Relaxed structures: Ag2CuSn

In Ag2CuSn, every Cu atom was replaced by Co, Ni or Au. Each began in the structure of Ag2CuSn, and the atoms and the lattice relaxed within its symmetry.

Ag2CuSn (Pm), relaxed in PBEsol:
{"group": "Pm", "cell": {"a": 5.051, "b": 4.577, "c": 5.817, "beta": 90.25}, "sites": [["Ag", "1a", 0.15, 0, 0.7598], ["Ag", "1a", 0.1749, 0, 0.2478], ["Ag", "1a", 0.6833, 0, 0.4998], ["Ag", "1b", 0.8407, 0.5, 0.2361], ["Cu", "1b", 0.327, 0.5, 0.9945], ["Cu", "1b", 0.838, 0.5, 0.7585], ["Sn", "1a", 0.6541, 0, 0.9898], ["Sn", "1b", 0.332, 0.5, 0.5137]]}

Ag2NiSn (Pm), relaxed in PBEsol:
{"group": "Pm", "cell": {"a": 5.183, "b": 4.442, "c": 5.668, "beta": 90.09}, "sites": [["Ag", "1a", 0.1198, 0, 0.2192], ["Ag", "1a", 0.1904, 0, 0.7332], ["Ag", "1a", 0.6923, 0, 0.5243], ["Ag", "1b", 0.8707, 0.5, 0.7862], ["Ni", "1b", 0.3648, 0.5, 0.9931], ["Ni", "1b", 0.7989, 0.5, 0.258], ["Sn", "1a", 0.6321, 0, 0.0281], ["Sn", "1b", 0.331, 0.5, 0.4579]]}

Ag2AuSn (Pm), held on the lattice of Ag2CuSn, relaxed in PBEsol:
{"group": "Pm", "cell": {"a": 5.05, "b": 4.577, "c": 5.818, "beta": 90.25}, "sites": [["Ag", "1a", 0.1618, 0, 0.2535], ["Ag", "1a", 0.1651, 0, 0.7473], ["Ag", "1a", 0.6707, 0, 0.4966], ["Ag", "1b", 0.8378, 0.5, 0.2496], ["Au", "1b", 0.3275, 0.5, 0.0045], ["Au", "1b", 0.8361, 0.5, 0.7474], ["Sn", "1a", 0.6661, 0, 0.9991], ["Sn", "1b", 0.3349, 0.5, 0.5019]]}
